Trigonal Sc3InSe6 from first principles

Sc3InSe6 was built from Sc3InS6 (R3) by replacing S by Se.

How was it computed?
HSE06: hybrid DFT (VASP), gave the structure
r2SCAN: meta-GGA DFT (VASP), relaxed for itself
PET-OMat-S: machine-learned potential, relaxed for itself

Computing times, on virtual CPUs of a shared AMD EPYC server
Method | k-points | One run
HSE06 (VASP) | 2×2×2 | not given
r2SCAN (VASP) | 5×5×5 | not given
MGGAC (VASP) | 5×5×5 | not given
rSCAN (GPAW) | 5×5×5 | 27 min on 2 CPUs
Hartree-Fock (VASP) | 3×3×3 | not given
PET-OMat-S | n/a | under 1 s on 1 CPU
One run is the wall time to compute the 10-atom cell from scratch, at fixed geometry with those k-points, plus any analysis of its bands, orbitals and charges, which differs between methods. Semilocal runs correct the energies, forces and stresses of HSE06 (VASP) for a coarse k-mesh, and a single run's time leaves them out.

The HSE06 k-mesh is coarse, which can put its gap about 0.1 eV off.

Where are the atoms?
The crystal is trigonal, R3 (No. 146, hexagonal axes), with a = 6.803 Å, c = 18.420 Å. Its sites are Se 9b (0.0204, 0.6650, 0.2638), 9b (0.0124, 0.3124, 0.0970); Sc 3a (0, 0, 0.0014), 3a (0, 0, 0.1943), 3a (0, 0, 0.5071); In 3a (0, 0, 0.7012). Sc has 6 Se at 2.67 to 2.75 Å; In has 6 Se at 2.69 to 2.86 Å.

What does the calculation predict?
Property | HSE06 | r2SCAN | PET-OMat-S
Band gap (eV) | 1.75 | 1.24 | n/a
Formation energy (eV/atom) | −1.573 | −1.598 | −1.345
Volume per atom (Å³) | 24.61 | 24.75 | 25.13
Bulk modulus (GPa) | n/a | n/a | 62
Harmonic-mean electron mass (m_e) | n/a | 0.794 | n/a
Harmonic-mean hole mass (m_e) | n/a | 0.38 | n/a

In HSE06 the gap is indirect; the valence edge is mainly Se p. Hartree-Fock typically makes a semiconductor's gap 5.9 eV too wide. Hartree-Fock in the program VASP disagrees on the band gap, giving 7.84 eV. PBEsol in the program VASP disagrees on the band gap, giving 0.77 eV.

What is known of its stability?
At 0 K, PET-OMat-S finds no imaginary vibration in a supercell of 80 atoms.